Relaxed structures from a DFT study of Cu on C's site in C (Fd-3m)

They can include metastable forms and reference structures, such as a clean host or a free molecule. Learned potentials proposed many of the starting structures, and made any amorphous part.

A periodic cell (C127Cu, charge +1), relaxed in HSE06:
128
Lattice="7.1195 -7.1195 0 7.1195 0 7.1195 0 -7.1195 7.1195" pbc="T T T"
C 4.889 -3.997 1.34
C 3.128 -2.244 1.348
C 6.566 -5.694 1.457
C 1.42 -0.631 1.56
C 5.78 -6.68 2.245
C 4.007 -4.897 2.224
C 2.224 -3.125 2.232
C 7.568 -8.515 2.297
C 6.674 -7.576 3.142
C 4.886 -5.783 3.13
C 8.456 -5.793 3.137
C 3.12 -4.006 3.11
C 6.666 -3.994 3.13
C 4.897 -2.226 3.114
C 3.136 -0.454 3.148
C 1.333 -2.262 3.157
C 7.561 -10.234 4.005
C 5.774 -8.457 4.017
C 9.346 -8.461 4.023
C 4.008 -6.675 3.998
C 7.56 -6.679 4.02
C 2.227 -4.887 3.987
C 5.785 -4.895 4.012
C 4.007 -3.115 4.005
C 6.671 -9.345 4.9
C 4.887 -7.564 4.901
C 8.455 -7.567 4.906
C 3.136 -5.776 4.862
C 6.673 -5.786 4.904
C 10.236 -5.785 4.902
C 1.333 -3.967 4.852
C 4.897 -4.003 4.895
C 8.455 -4.006 4.901
C 3.12 -2.223 4.899
C 6.666 -2.235 4.879
C 4.885 -0.446 4.88
C 7.568 -11.953 5.712
C 2.236 -6.649 5.735
C 5.776 -10.231 5.786
C 9.344 -10.224 5.777
C 3.99 -8.451 5.789
C 7.559 -8.454 5.79
C 11.126 -8.451 5.786
C 5.777 -6.675 5.789
C 9.343 -6.675 5.789
C 4.008 -4.891 5.778
C 7.562 -4.895 5.79
C 5.786 -3.116 5.785
C 1.42 -5.598 6.45
C 6.567 -0.534 6.553
C 6.68 -11.114 6.665
C 4.888 -9.341 6.676
C 8.456 -9.34 6.673
C 3.099 -7.552 6.68
C 6.671 -7.564 6.677
C 10.236 -7.563 6.676
C 4.889 -5.784 6.675
C 8.454 -5.785 6.677
C 12.014 -5.788 6.676
C 3.128 -3.986 6.662
C 6.673 -4.007 6.678
C 10.234 -4.006 6.677
C 4.889 -2.233 6.669
C 8.451 -2.23 6.684
C 9.341 -11.991 7.542
Cu 7.762 -13.794 7.564
C 5.79 -12.017 7.56
C 4.006 -10.239 7.564
C 7.56 -10.229 7.56
C 11.126 -10.229 7.565
C 2.223 -8.477 7.588
C 5.778 -8.453 7.564
C 9.344 -8.453 7.564
C 12.91 -8.452 7.568
C 3.993 -6.675 7.565
C 7.56 -6.674 7.564
C 11.126 -6.675 7.565
C 5.778 -4.896 7.564
C 9.343 -4.895 7.566
C 7.56 -3.119 7.568
C 8.45 -11.118 8.445
C 3.099 -5.797 8.448
C 6.673 -9.342 8.452
C 10.234 -9.343 8.452
C 4.89 -7.565 8.454
C 8.454 -7.563 8.451
C 12.015 -7.561 8.454
C 6.67 -5.785 8.452
C 10.236 -5.785 8.452
C 4.888 -4.008 8.453
C 8.454 -4.008 8.456
C 6.68 -2.235 8.465
C 11.109 -12.018 9.34
C 5.785 -10.233 9.344
C 9.341 -10.234 9.341
C 12.895 -10.238 9.343
C 7.562 -8.453 9.339
C 11.124 -8.455 9.342
C 5.778 -6.674 9.34
C 9.344 -6.674 9.339
C 7.559 -4.895 9.34
C 9.356 -13.819 9.394
C 7.575 -12.013 9.358
C 4.008 -8.457 9.351
C 10.228 -11.126 10.234
C 8.454 -9.343 10.228
C 12.011 -9.345 10.236
C 6.673 -7.563 10.225
C 10.236 -7.563 10.228
C 4.887 -5.785 10.228
C 8.456 -5.782 10.223
C 6.671 -4.004 10.229
C 11.127 -13.792 11.131
C 9.343 -12.015 11.132
C 12.894 -12.011 11.112
C 7.573 -10.234 11.125
C 11.117 -10.233 11.124
C 5.784 -8.453 11.118
C 9.342 -8.453 11.116
C 7.561 -6.67 11.108
C 12.011 -11.122 12.012
C 10.227 -9.342 12.015
C 8.456 -7.556 11.992
C 6.675 -5.773 11.987
C 12.9 -13.788 12.884
C 11.125 -12.013 12.906
C 9.341 -10.234 12.908
C 7.575 -8.455 12.891

A periodic cell (C127Cu, net moment 1 μB), relaxed in HSE06:
128
Lattice="7.1195 -7.1195 0 7.1195 0 7.1195 0 -7.1195 7.1195" pbc="T T T"
C 4.886 -3.989 1.334
C 3.129 -2.248 1.339
C 6.579 -5.661 1.454
C 1.42 -0.632 1.524
C 5.781 -6.665 2.241
C 4.005 -4.894 2.223
C 2.223 -3.125 2.23
C 7.571 -8.511 2.283
C 6.675 -7.571 3.128
C 4.886 -5.784 3.127
C 8.45 -5.786 3.126
C 3.118 -4.006 3.11
C 6.675 -3.985 3.132
C 1.328 -2.259 3.15
C 4.894 -2.223 3.113
C 3.13 -0.449 3.139
C 7.562 -10.234 4.004
C 5.777 -8.452 4.01
C 9.342 -8.459 4.016
C 4.003 -6.671 4
C 7.559 -6.676 4.012
C 2.223 -4.886 3.99
C 5.782 -4.891 4.009
C 4.003 -3.113 4.003
C 6.671 -9.34 4.895
C 4.887 -7.561 4.897
C 8.454 -7.564 4.9
C 3.128 -5.777 4.869
C 6.671 -5.784 4.898
C 10.236 -5.785 4.897
C 1.329 -3.969 4.858
C 4.894 -4.004 4.894
C 8.453 -4.006 4.896
C 3.118 -2.22 4.896
C 6.675 -2.241 4.875
C 4.887 -0.443 4.88
C 7.567 -11.954 5.723
C 2.224 -6.65 5.747
C 5.776 -10.225 5.783
C 9.342 -10.22 5.776
C 11.125 -8.452 5.784
C 3.988 -8.448 5.787
C 7.559 -8.45 5.786
C 5.776 -6.673 5.786
C 9.343 -6.673 5.787
C 4.003 -4.89 5.779
C 7.56 -4.896 5.786
C 5.782 -3.119 5.781
C 1.422 -5.591 6.475
C 6.582 -0.56 6.551
C 6.674 -11.107 6.665
C 4.886 -9.338 6.675
C 8.454 -9.336 6.672
C 3.093 -7.555 6.682
C 6.669 -7.561 6.675
C 10.238 -7.562 6.674
C 4.886 -5.783 6.674
C 8.454 -5.784 6.675
C 12.024 -5.786 6.677
C 3.127 -3.981 6.667
C 6.671 -4.007 6.674
C 10.236 -4.007 6.674
C 4.887 -2.236 6.673
C 8.451 -2.236 6.676
C 9.341 -11.98 7.541
Cu 7.712 -13.788 7.563
C 5.78 -11.995 7.569
C 4.004 -10.237 7.565
C 7.559 -10.223 7.56
C 11.123 -10.23 7.561
C 2.224 -8.488 7.589
C 12.903 -8.467 7.557
C 5.776 -8.45 7.563
C 9.343 -8.449 7.562
C 3.989 -6.674 7.563
C 7.56 -6.672 7.563
C 11.129 -6.673 7.563
C 5.776 -4.896 7.562
C 9.344 -4.896 7.563
C 7.559 -3.121 7.566
C 12.025 -7.558 8.449
C 3.093 -5.794 8.445
C 8.449 -11.109 8.45
C 6.67 -9.338 8.452
C 10.236 -9.339 8.451
C 4.886 -7.563 8.453
C 8.454 -7.561 8.451
C 6.669 -5.784 8.451
C 10.238 -5.784 8.451
C 4.886 -4.008 8.452
C 8.454 -4.009 8.454
C 6.676 -2.236 8.461
C 11.107 -12.017 9.338
C 5.782 -10.227 9.345
C 9.341 -10.227 9.34
C 12.896 -10.239 9.342
C 4.003 -8.457 9.347
C 7.561 -8.45 9.339
C 11.127 -8.45 9.339
C 5.776 -6.673 9.34
C 9.344 -6.672 9.339
C 7.559 -4.895 9.34
C 9.344 -13.819 9.38
C 7.557 -11.987 9.369
C 10.228 -11.123 10.232
C 8.453 -9.34 10.23
C 12.012 -9.343 10.233
C 6.671 -7.562 10.227
C 10.236 -7.561 10.228
C 4.886 -5.784 10.228
C 8.454 -5.782 10.225
C 6.67 -4.005 10.23
C 11.124 -13.794 11.127
C 9.341 -12.015 11.128
C 12.895 -12.012 11.115
C 7.564 -10.233 11.123
C 11.118 -10.232 11.122
C 5.782 -8.455 11.117
C 9.341 -8.451 11.117
C 7.559 -6.67 11.112
C 12.011 -11.122 12.012
C 10.227 -9.342 12.013
C 8.45 -7.561 11.998
C 6.674 -5.775 11.996
C 12.899 -13.798 12.885
C 11.127 -12.015 12.905
C 9.341 -10.238 12.905
C 7.558 -8.478 12.877

A periodic cell (C127Cu, charge +2, net moment 1 μB), relaxed in DD-RSH-CAM:
128
Lattice="7.1195 -7.1195 0 7.1195 0 7.1195 0 -7.1195 7.1195" pbc="T T T"
C 4.876 -3.985 1.346
C 3.134 -2.248 1.348
C 6.528 -5.639 1.482
C 1.472 -0.624 1.518
C 5.776 -6.676 2.24
C 4 -4.894 2.226
C 2.225 -3.124 2.229
C 7.571 -8.492 2.263
C 6.68 -7.567 3.129
C 4.876 -5.775 3.135
C 8.453 -5.791 3.128
C 3.116 -4.005 3.114
C 6.658 -3.984 3.135
C 1.338 -2.254 3.145
C 4.895 -2.224 3.115
C 3.135 -0.457 3.14
C 7.561 -10.234 4.005
C 5.78 -8.454 4.009
C 9.344 -8.459 4.014
C 4.005 -6.679 4.002
C 7.562 -6.676 4.014
C 2.225 -4.89 3.995
C 5.782 -4.894 4.011
C 4.005 -3.115 4.005
C 6.675 -9.342 4.897
C 4.894 -7.563 4.898
C 8.455 -7.566 4.901
C 3.135 -5.773 4.87
C 6.675 -5.785 4.901
C 10.234 -5.785 4.898
C 1.339 -3.975 4.865
C 4.895 -4.005 4.894
C 8.456 -4.008 4.899
C 3.116 -2.224 4.895
C 6.658 -2.245 4.874
C 4.876 -0.454 4.875
C 7.571 -11.976 5.746
C 5.781 -10.23 5.784
C 9.344 -10.224 5.78
C 3.999 -8.453 5.786
C 7.561 -8.453 5.787
C 11.12 -8.455 5.784
C 2.238 -6.666 5.759
C 5.782 -6.675 5.787
C 9.342 -6.675 5.787
C 4.01 -4.891 5.781
C 7.563 -4.897 5.787
C 5.782 -3.121 5.785
C 1.472 -5.605 6.492
C 6.528 -0.59 6.527
C 6.68 -11.111 6.671
C 4.894 -9.341 6.675
C 8.455 -9.339 6.674
C 3.115 -7.557 6.681
C 6.674 -7.563 6.676
C 10.233 -7.563 6.675
C 4.896 -5.784 6.674
C 8.455 -5.786 6.677
C 12.007 -5.788 6.677
C 3.134 -3.982 6.661
C 6.675 -4.01 6.676
C 10.234 -4.008 6.675
C 4.877 -2.244 6.663
C 8.453 -2.237 6.681
Cu 7.627 -13.794 7.564
C 5.778 -12.002 7.561
C 9.356 -11.991 7.558
C 4.005 -10.236 7.558
C 7.562 -10.226 7.562
C 11.124 -10.232 7.57
C 2.236 -8.477 7.571
C 5.782 -8.452 7.564
C 9.343 -8.452 7.564
C 12.897 -8.466 7.568
C 4.005 -6.674 7.565
C 7.562 -6.674 7.564
C 11.122 -6.674 7.565
C 5.782 -4.896 7.565
C 9.343 -4.896 7.565
C 7.562 -3.122 7.567
C 8.453 -11.112 8.448
C 3.115 -5.791 8.448
C 6.675 -9.339 8.453
C 10.234 -9.341 8.454
C 4.896 -7.565 8.455
C 8.455 -7.563 8.453
C 12.008 -7.561 8.452
C 6.674 -5.785 8.453
C 10.233 -5.785 8.454
C 4.894 -4.008 8.454
C 8.455 -4.01 8.456
C 6.68 -2.238 8.458
C 11.119 -12.015 9.343
C 5.782 -10.228 9.344
C 9.344 -10.232 9.344
C 12.9 -10.238 9.345
C 4.01 -8.457 9.348
C 7.563 -8.452 9.341
C 11.123 -8.455 9.345
C 5.782 -6.674 9.342
C 9.343 -6.674 9.342
C 7.561 -4.896 9.342
C 9.358 -13.802 9.37
C 7.573 -12.004 9.355
C 10.233 -11.125 10.234
C 8.455 -9.341 10.23
C 12.015 -9.344 10.235
C 6.675 -7.564 10.228
C 10.234 -7.564 10.231
C 4.894 -5.785 10.231
C 8.455 -5.783 10.228
C 6.675 -4.006 10.232
C 11.124 -13.789 11.127
C 9.344 -12.014 11.127
C 12.9 -12.013 11.12
C 7.577 -10.234 11.124
C 11.121 -10.234 11.124
C 5.782 -8.454 11.118
C 9.344 -8.454 11.121
C 7.562 -6.672 11.115
C 12.015 -11.123 12.013
C 10.233 -9.343 12.015
C 8.453 -7.558 12.001
C 6.68 -5.782 12
C 12.895 -13.792 12.889
C 11.123 -12.013 12.903
C 9.344 -10.236 12.904
C 7.573 -8.464 12.893

A periodic cell (C127Cu, charge +1, net moment 2 μB), relaxed in DD-RSH-CAM:
128
Lattice="7.1195 -7.1195 0 7.1195 0 7.1195 0 -7.1195 7.1195" pbc="T T T"
C 4.872 -3.987 1.338
C 3.138 -2.245 1.34
C 6.507 -5.664 1.456
C 1.496 -0.61 1.502
C 5.756 -6.673 2.242
C 3.994 -4.893 2.225
C 2.226 -3.121 2.227
C 7.577 -8.483 2.255
C 6.678 -7.564 3.12
C 4.872 -5.782 3.132
C 8.454 -5.793 3.118
C 3.113 -4.004 3.114
C 6.661 -3.994 3.125
C 1.337 -2.247 3.137
C 4.897 -2.225 3.115
C 3.139 -0.449 3.135
C 7.566 -10.234 4.004
C 5.783 -8.454 4.005
C 9.346 -8.456 4.011
C 4.003 -6.675 4.001
C 7.562 -6.676 4.008
C 2.226 -4.891 3.996
C 5.78 -4.896 4.007
C 4.004 -3.114 4.004
C 6.676 -9.345 4.894
C 4.897 -7.562 4.893
C 8.454 -7.565 4.897
C 3.139 -5.779 4.872
C 6.675 -5.784 4.895
C 10.23 -5.785 4.894
C 1.337 -3.982 4.871
C 4.897 -4.003 4.892
C 8.453 -4.005 4.894
C 3.113 -2.224 4.893
C 6.661 -2.234 4.883
C 4.872 -0.447 4.877
C 7.577 -11.985 5.753
C 5.783 -10.233 5.784
C 9.346 -10.227 5.78
C 4.007 -8.455 5.782
C 7.562 -8.454 5.784
C 11.114 -8.455 5.782
C 2.256 -6.663 5.756
C 5.785 -6.674 5.784
C 9.339 -6.674 5.784
C 4.014 -4.89 5.779
C 7.562 -4.894 5.784
C 5.78 -3.117 5.785
C 1.496 -5.62 6.505
C 6.51 -0.564 6.552
C 6.679 -11.119 6.673
C 4.896 -9.344 6.675
C 8.454 -9.342 6.672
C 3.127 -7.562 6.675
C 6.675 -7.564 6.674
C 10.227 -7.564 6.674
C 4.9 -5.783 6.672
C 8.452 -5.784 6.674
C 11.995 -5.783 6.673
C 3.137 -3.984 6.668
C 6.675 -4.005 6.674
C 10.23 -4.004 6.674
C 4.872 -2.241 6.67
C 8.454 -2.227 6.683
Cu 7.609 -13.791 7.566
C 5.756 -11.996 7.563
C 9.374 -11.989 7.554
C 4.003 -10.237 7.561
C 7.561 -10.231 7.562
C 11.123 -10.232 7.565
C 2.255 -8.479 7.573
C 5.785 -8.454 7.563
C 9.339 -8.454 7.564
C 12.877 -8.47 7.564
C 4.012 -6.674 7.563
C 7.562 -6.674 7.563
C 11.113 -6.674 7.564
C 5.785 -4.894 7.564
C 9.339 -4.894 7.563
C 7.562 -3.117 7.566
C 8.454 -11.121 8.444
C 6.675 -9.343 8.454
C 10.23 -9.344 8.452
C 4.899 -7.566 8.454
C 8.452 -7.564 8.453
C 11.994 -7.564 8.455
C 3.127 -5.787 8.452
C 6.675 -5.784 8.453
C 10.227 -5.784 8.454
C 4.897 -4.004 8.453
C 8.454 -4.006 8.454
C 6.679 -2.229 8.454
C 7.567 -12.017 9.341
C 11.126 -12.013 9.345
C 5.78 -10.231 9.342
C 9.34 -10.235 9.343
C 12.903 -10.235 9.344
C 4.014 -8.458 9.348
C 7.562 -8.454 9.343
C 11.115 -8.457 9.347
C 5.785 -6.674 9.342
C 9.339 -6.674 9.343
C 7.562 -4.894 9.343
C 9.375 -13.804 9.371
C 10.233 -11.125 10.233
C 8.453 -9.344 10.232
C 12.015 -9.344 10.234
C 6.674 -7.564 10.232
C 10.23 -7.563 10.233
C 4.896 -5.786 10.233
C 8.454 -5.782 10.23
C 6.676 -4.004 10.234
C 11.123 -13.793 11.126
C 9.34 -12.015 11.122
C 12.902 -12.014 11.122
C 7.568 -10.234 11.124
C 11.121 -10.233 11.123
C 5.78 -8.452 11.12
C 9.34 -8.453 11.123
C 7.562 -6.673 11.119
C 12.015 -11.124 12.013
C 10.232 -9.343 12.014
C 8.455 -7.555 12.009
C 6.678 -5.784 12.007
C 12.877 -13.794 12.885
C 11.115 -12.01 12.9
C 9.34 -10.232 12.904
C 7.567 -8.45 12.906

A periodic cell (C127Cu, net moment 3 μB), relaxed in DD-RSH-CAM:
128
Lattice="7.1195 -7.1195 0 7.1195 0 7.1195 0 -7.1195 7.1195" pbc="T T T"
C 4.876 -3.982 1.333
C 3.132 -2.243 1.334
C 6.528 -5.636 1.48
C 1.475 -0.584 1.474
C 7.575 -8.476 2.247
C 5.758 -6.661 2.249
C 3.998 -4.892 2.225
C 2.223 -3.119 2.227
C 6.677 -7.561 3.119
C 4.876 -5.784 3.134
C 8.453 -5.785 3.117
C 3.115 -4.005 3.112
C 6.673 -3.985 3.132
C 1.331 -2.241 3.132
C 4.892 -2.221 3.111
C 3.132 -0.444 3.133
C 7.565 -10.232 4.003
C 5.783 -8.454 4.004
C 9.343 -8.457 4.01
C 4.002 -6.671 4.003
C 7.563 -6.672 4.006
C 2.223 -4.889 3.997
C 5.78 -4.89 4.011
C 4.002 -3.113 4.003
C 6.676 -9.342 4.894
C 4.895 -7.562 4.893
C 8.455 -7.563 4.896
C 3.132 -5.783 4.873
C 6.673 -5.783 4.895
C 10.234 -5.783 4.893
C 1.331 -3.985 4.875
C 4.892 -4.005 4.895
C 8.453 -4.004 4.893
C 3.115 -2.222 4.895
C 6.673 -2.241 4.875
C 4.876 -0.443 4.872
C 7.575 -11.989 5.759
C 5.783 -10.232 5.782
C 9.343 -10.226 5.779
C 4.003 -8.451 5.784
C 7.563 -8.451 5.784
C 11.117 -8.454 5.781
C 2.246 -6.659 5.759
C 5.782 -6.673 5.784
C 9.341 -6.672 5.784
C 4.006 -4.893 5.783
C 7.561 -4.894 5.784
C 5.78 -3.121 5.78
C 1.475 -5.642 6.532
C 6.528 -0.59 6.527
C 6.677 -11.117 6.675
C 4.894 -9.343 6.673
C 8.455 -9.34 6.673
C 3.117 -7.561 6.675
C 6.674 -7.562 6.673
C 10.231 -7.564 6.672
C 4.896 -5.784 6.674
C 8.453 -5.783 6.673
C 12.011 -5.787 6.677
C 3.132 -3.983 6.672
C 6.673 -4.005 6.674
C 10.233 -4.003 6.673
C 4.876 -2.244 6.673
C 8.453 -2.227 6.675
C 9.366 -11.988 7.55
Cu 7.558 -13.792 7.563
C 5.759 -11.987 7.574
C 4.002 -10.233 7.564
C 7.563 -10.229 7.563
C 11.121 -10.233 7.561
C 2.247 -8.476 7.576
C 5.783 -8.452 7.562
C 9.341 -8.451 7.564
C 12.878 -8.478 7.552
C 4.004 -6.673 7.563
C 7.562 -6.673 7.563
C 11.117 -6.673 7.563
C 5.782 -4.894 7.564
C 9.341 -4.894 7.562
C 7.563 -3.116 7.562
C 12.011 -7.559 8.449
C 8.453 -11.118 8.451
C 6.673 -9.34 8.452
C 10.234 -9.342 8.452
C 4.897 -7.562 8.452
C 8.453 -7.562 8.453
C 3.117 -5.785 8.451
C 6.674 -5.783 8.453
C 10.231 -5.782 8.454
C 4.894 -4.003 8.453
C 8.455 -4.005 8.453
C 6.677 -2.229 8.451
C 11.123 -12.014 9.342
C 5.78 -10.225 9.346
C 9.341 -10.231 9.342
C 12.902 -10.233 9.344
C 4.007 -8.453 9.343
C 7.561 -8.452 9.342
C 11.121 -8.449 9.34
C 5.782 -6.672 9.342
C 9.341 -6.674 9.341
C 7.563 -4.894 9.341
C 9.366 -13.806 9.367
C 7.553 -11.988 9.367
C 10.234 -11.123 10.232
C 8.453 -9.342 10.232
C 12.013 -9.341 10.23
C 6.673 -7.562 10.23
C 10.233 -7.562 10.233
C 4.894 -5.783 10.233
C 8.455 -5.783 10.23
C 6.676 -4.004 10.232
C 11.121 -13.794 11.123
C 9.341 -12.013 11.124
C 12.902 -12.011 11.122
C 7.561 -10.233 11.123
C 11.122 -10.232 11.123
C 5.779 -8.456 11.115
C 9.341 -8.452 11.121
C 7.563 -6.673 11.119
C 12.012 -11.124 12.015
C 10.233 -9.342 12.013
C 8.453 -7.56 12.008
C 6.677 -5.785 12.007
C 12.878 -13.804 12.877
C 11.121 -12.016 12.906
C 9.341 -10.234 12.903
C 7.553 -8.476 12.878

A periodic cell (C127Cu, charge -1, net moment 2 μB), relaxed in DD-RSH-CAM:
128
Lattice="7.1195 -7.1195 0 7.1195 0 7.1195 0 -7.1195 7.1195" pbc="T T T"
C 4.883 -3.991 1.328
C 3.133 -2.246 1.332
C 6.553 -5.669 1.453
C 1.448 -0.617 1.512
C 5.769 -6.663 2.243
C 4.003 -4.894 2.225
C 2.225 -3.122 2.229
C 7.582 -8.499 2.271
C 6.678 -7.569 3.122
C 4.883 -5.791 3.128
C 8.453 -5.79 3.119
C 3.116 -4.007 3.111
C 6.678 -3.99 3.129
C 1.327 -2.254 3.144
C 4.897 -2.224 3.112
C 3.134 -0.441 3.137
C 7.567 -10.234 4.004
C 5.781 -8.453 4.008
C 9.345 -8.459 4.013
C 4.005 -6.669 4
C 7.562 -6.677 4.008
C 2.226 -4.889 3.995
C 5.782 -4.893 4.008
C 4.004 -3.114 4.004
C 6.674 -9.343 4.895
C 4.891 -7.563 4.896
C 8.455 -7.565 4.898
C 3.134 -5.787 4.871
C 6.674 -5.785 4.896
C 10.235 -5.786 4.896
C 1.326 -3.975 4.864
C 4.897 -4.005 4.895
C 8.454 -4.006 4.895
C 3.116 -2.221 4.897
C 6.678 -2.239 4.879
C 4.883 -0.437 4.879
C 7.582 -11.969 5.737
C 5.781 -10.23 5.785
C 9.344 -10.226 5.779
C 7.561 -8.453 5.786
C 11.122 -8.454 5.783
C 3.995 -8.449 5.788
C 5.78 -6.673 5.785
C 9.343 -6.675 5.786
C 2.238 -6.643 5.752
C 4.007 -4.891 5.78
C 7.562 -4.896 5.785
C 5.782 -3.118 5.783
C 1.448 -5.612 6.496
C 6.553 -0.559 6.555
C 6.678 -11.117 6.668
C 4.891 -9.341 6.674
C 8.455 -9.341 6.673
C 3.103 -7.557 6.68
C 6.672 -7.563 6.674
C 10.236 -7.564 6.674
C 4.892 -5.784 6.674
C 8.455 -5.785 6.674
C 12.016 -5.786 6.676
C 3.133 -3.983 6.676
C 6.674 -4.006 6.675
C 10.235 -4.006 6.675
C 4.883 -2.237 6.679
C 8.453 -2.228 6.68
C 9.356 -11.985 7.533
Cu 7.653 -13.793 7.564
C 5.77 -11.997 7.575
C 4.005 -10.238 7.568
C 7.561 -10.231 7.561
C 11.125 -10.23 7.559
C 2.237 -8.482 7.594
C 5.78 -8.452 7.564
C 9.342 -8.452 7.563
C 12.889 -8.471 7.552
C 3.995 -6.674 7.564
C 7.561 -6.674 7.564
C 11.124 -6.674 7.564
C 5.78 -4.895 7.563
C 9.343 -4.896 7.564
C 7.561 -3.117 7.566
C 8.453 -11.12 8.447
C 3.103 -5.791 8.447
C 6.674 -9.342 8.453
C 10.236 -9.342 8.452
C 4.892 -7.564 8.453
C 8.455 -7.563 8.453
C 12.016 -7.562 8.451
C 6.672 -5.785 8.453
C 10.236 -5.785 8.453
C 4.891 -4.007 8.453
C 8.455 -4.008 8.454
C 6.678 -2.231 8.459
C 11.114 -12.018 9.339
C 5.783 -10.23 9.344
C 9.34 -10.232 9.34
C 12.901 -10.237 9.342
C 4.007 -8.457 9.347
C 7.562 -8.452 9.342
C 11.124 -8.452 9.342
C 5.78 -6.675 9.341
C 9.342 -6.673 9.342
C 7.561 -4.895 9.341
C 9.357 -13.824 9.375
C 7.553 -11.997 9.361
C 10.23 -11.125 10.232
C 8.454 -9.343 10.232
C 12.014 -9.344 10.233
C 6.674 -7.563 10.231
C 10.236 -7.562 10.231
C 4.891 -5.785 10.231
C 8.455 -5.783 10.229
C 6.674 -4.005 10.233
C 11.125 -13.798 11.127
C 9.341 -12.017 11.125
C 12.9 -12.015 11.119
C 7.563 -10.234 11.123
C 11.12 -10.234 11.123
C 5.782 -8.455 11.119
C 9.341 -8.45 11.122
C 7.562 -6.672 11.119
C 12.014 -11.123 12.013
C 10.23 -9.342 12.015
C 8.453 -7.558 12.008
C 6.678 -5.779 12.005
C 12.889 -13.804 12.884
C 11.124 -12.015 12.905
C 9.34 -10.235 12.906
C 7.553 -8.47 12.886

A periodic cell (C127Cu, charge -2, net moment 1 μB), relaxed in DD-RSH-CAM:
128
Lattice="7.1195 -7.1195 0 7.1195 0 7.1195 0 -7.1195 7.1195" pbc="T T T"
C 4.875 -3.987 1.323
C 3.137 -2.244 1.324
C 6.521 -5.681 1.443
C 1.487 -0.593 1.49
C 7.594 -8.473 2.246
C 5.751 -6.654 2.244
C 3.996 -4.891 2.225
C 2.224 -3.116 2.226
C 6.677 -7.561 3.11
C 4.874 -5.794 3.13
C 8.452 -5.791 3.109
C 3.111 -4.005 3.111
C 6.678 -3.993 3.124
C 1.323 -2.243 3.134
C 4.896 -2.222 3.112
C 3.138 -0.433 3.136
C 7.572 -10.233 4.003
C 5.786 -8.451 4.002
C 9.344 -8.455 4.007
C 4.004 -6.667 3.999
C 7.561 -6.674 4.001
C 2.224 -4.89 3.999
C 5.778 -4.893 4.006
C 4.001 -3.113 4.003
C 6.676 -9.344 4.892
C 4.895 -7.563 4.892
C 8.453 -7.564 4.893
C 3.138 -5.793 4.87
C 6.673 -5.783 4.892
C 10.231 -5.784 4.892
C 1.323 -3.983 4.873
C 4.896 -4.004 4.895
C 8.452 -4.002 4.892
C 3.111 -2.221 4.895
C 6.679 -2.233 4.883
C 4.875 -0.433 4.877
C 7.594 -11.992 5.76
C 5.786 -10.235 5.785
C 9.344 -10.229 5.78
C 7.562 -8.453 5.783
C 11.116 -8.454 5.781
C 4.003 -8.45 5.786
C 5.783 -6.672 5.783
C 9.338 -6.673 5.783
C 2.252 -6.641 5.756
C 4.008 -4.89 5.78
C 7.56 -4.892 5.783
C 5.779 -3.114 5.783
C 1.487 -5.635 6.515
C 6.525 -0.543 6.565
C 6.678 -11.129 6.674
C 4.895 -9.345 6.673
C 8.453 -9.344 6.672
C 3.116 -7.56 6.676
C 6.673 -7.564 6.672
C 10.229 -7.563 6.673
C 4.896 -5.782 6.672
C 8.452 -5.782 6.673
C 12.005 -5.783 6.674
C 3.137 -3.982 6.682
C 6.674 -4.001 6.674
C 10.231 -4.001 6.674
C 4.876 -2.238 6.683
C 8.452 -2.216 6.681
C 9.37 -11.99 7.53
C 12.873 -8.468 7.544
Cu 7.603 -13.79 7.565
C 5.752 -11.996 7.583
C 4.004 -10.236 7.568
C 7.561 -10.237 7.562
C 11.124 -10.229 7.557
C 2.251 -8.476 7.595
C 5.783 -8.453 7.563
C 9.338 -8.454 7.562
C 4.003 -6.673 7.562
C 7.561 -6.673 7.563
C 11.116 -6.673 7.563
C 5.783 -4.892 7.562
C 9.339 -4.892 7.563
C 7.561 -3.108 7.564
C 8.451 -11.13 8.444
C 3.116 -5.787 8.45
C 6.673 -9.345 8.452
C 10.231 -9.345 8.452
C 4.896 -7.563 8.453
C 8.452 -7.564 8.453
C 12.005 -7.562 8.453
C 6.673 -5.782 8.454
C 10.229 -5.782 8.453
C 4.895 -4.001 8.453
C 8.453 -4.002 8.453
C 6.678 -2.217 8.451
C 7.538 -12.008 9.349
C 11.122 -12.016 9.339
C 5.779 -10.231 9.343
C 9.337 -10.237 9.339
C 12.905 -10.23 9.341
C 4.008 -8.455 9.346
C 7.56 -8.454 9.343
C 11.117 -8.452 9.341
C 5.783 -6.673 9.342
C 9.338 -6.672 9.343
C 7.562 -4.892 9.343
C 9.371 -13.825 9.369
C 10.232 -11.125 10.23
C 8.452 -9.344 10.233
C 12.014 -9.341 10.232
C 6.674 -7.562 10.233
C 10.231 -7.562 10.234
C 4.895 -5.783 10.234
C 8.453 -5.782 10.233
C 6.675 -4.001 10.234
C 11.124 -13.798 11.126
C 9.337 -12.016 11.119
C 12.905 -12.014 11.124
C 7.556 -10.232 11.123
C 11.12 -10.233 11.123
C 5.779 -8.453 11.12
C 9.337 -8.45 11.125
C 7.561 -6.672 11.125
C 12.014 -11.124 12.014
C 10.232 -9.34 12.015
C 8.453 -7.555 12.017
C 6.678 -5.784 12.016
C 12.872 -13.811 12.883
C 11.117 -12.014 12.903
C 9.337 -10.229 12.905
C 7.539 -8.456 12.896
